Ru4AlGaO8 (F-43m)

This crystal was modelled from Fe2AlO4 (Imma) by replacing 50% of the Al by Ga in an ordered pattern, then replacing Fe by Ru.

How was it computed?
PBEsol: plane-wave DFT (VASP), gave the structure
PET-OMat-S: machine-learned potential, relaxed for itself

Computing times, on virtual CPUs of a shared server
Method | k-points | One run
PBEsol (VASP) | 8×8×8 | 6.1 min on 2 CPUs
PET-OMat-S | n/a | under 1 s on 1 CPU
One run is the wall time to compute the 14-atom cell from scratch, at fixed geometry with those k-points, plus any analysis of its bands, orbitals and charges, which differs between methods.

The density of states is a broadened average over interpolated bands, and can be 20% or more from the value at the Fermi level itself. PBEsol often misses the gap of magnetic compounds like this one. Bulk Ru4AlGaO8 was computed with parallel spins. At its relaxed geometry under PBEsol, one antiparallel start ends about 20 meV per magnetic atom higher, and no other order was tried.

Where are the atoms?
data_Ru4AlGaO8
_symmetry_space_group_name_H-M 'F-43m'
_symmetry_Int_Tables_number 216
_cell_length_a 8.393
_cell_length_b 8.393
_cell_length_c 8.393
_cell_angle_alpha 90
_cell_angle_beta 90
_cell_angle_gamma 90
loop_
_atom_site_label
_atom_site_fract_x
_atom_site_fract_y
_atom_site_fract_z
O1 0.1233 0.1233 0.6233
O2 0.1206 0.1206 0.1206
Ga1 0.25 0.25 0.25
Al1 0 0 0.5
Ru1 0.126 0.126 0.874

What does the calculation predict?
Property | PBEsol | PET-OMat-S
Formation energy (eV/atom) | −1.145 | n/a
Spin moment per atom (μB) | 0.15 | n/a
Volume per atom (Å³) | 10.56 | 11.02
Bulk modulus (GPa) | n/a | 191
Density of states within 0.4 eV of E_F (states/eV per atom) | 0.57 | n/a

It has no band gap in PBEsol, and the states at the Fermi level are mainly Ru d.

What is known of its stability?
At 0 K, PET-OMat-S finds no imaginary vibration at the zone centre.